Tetragonal Ba3Sc2Cu2O5Te2 from first principles

This crystal was modelled from Ba3Sc2Cu2O5S2 (I4/mmm) by replacing S by Te.

The DFT code relaxed the cell in HSE06, with the DFT code's soft PAW datasets, plane waves to 420 eV, Gaussian smearing of 0.02 eV, and energies, forces and stresses corrected to twice the k-points along each axis by r2SCAN's change. A copy was also relaxed with r2SCAN and the machine-learned potential SevenNet-0.

Computing times, on virtual CPUs of a shared AMD EPYC server
Method | k-points | One run
HSE06 | 5×5×5 | 39 s on 6 CPUs
r2SCAN | 6×6×6 | 78 s on 1 CPU
r2SCAN (second run) | 6×6×6 | 53 s on 1 CPU
HISS | 4×4×4 | 42 s on 4 CPUs
SevenNet-0 | n/a | under 1 s on 1 CPU
One run is the wall time to compute the 14-atom cell from scratch, at fixed geometry with those k-points, plus any analysis of its bands, orbitals and charges, which differs between methods. Semilocal runs correct the energies, forces and stresses of HSE06 and HISS for a coarse k-mesh, and a single run's time leaves them out.

Spin-orbit coupling is left out of the properties listed below, though the crystal holds Te.

data_Ba3Sc2Cu2O5Te2
_symmetry_space_group_name_H-M 'I4/mmm'
_symmetry_Int_Tables_number 139
_cell_length_a 4.231
_cell_length_b 4.231
_cell_length_c 29.164
_cell_angle_alpha 90
_cell_angle_beta 90
_cell_angle_gamma 90
loop_
_atom_site_label
_atom_site_fract_x
_atom_site_fract_y
_atom_site_fract_z
O1 0 0 0.5
O2 0 0.5 0.0761
Te1 0 0 0.3049
Sc1 0 0 0.4327
Cu1 0 0.5 0.25
Ba1 0 0 0
Ba2 0 0 0.1336

Sc has 5 O at 1.96 to 2.13 Å.

Band gap (eV): HSE06 gives 2.31, r2SCAN gives 1.59
Formation energy (eV/atom): HSE06 gives −2.473, r2SCAN gives −2.548, SevenNet-0 gives −2.334
Volume per atom (Å³): HSE06 gives 18.65, r2SCAN gives 18.64, SevenNet-0 gives 19.33
Harmonic-mean electron mass (m_e): r2SCAN gives 0.345
Harmonic-mean hole mass (m_e): r2SCAN gives 0.62

At 0 K, HSE06 finds no imaginary vibration at the zone centre, though PBEsol in a DFT program finds it unstable, with imaginary vibration at the zone centre (down to 26i cm⁻¹).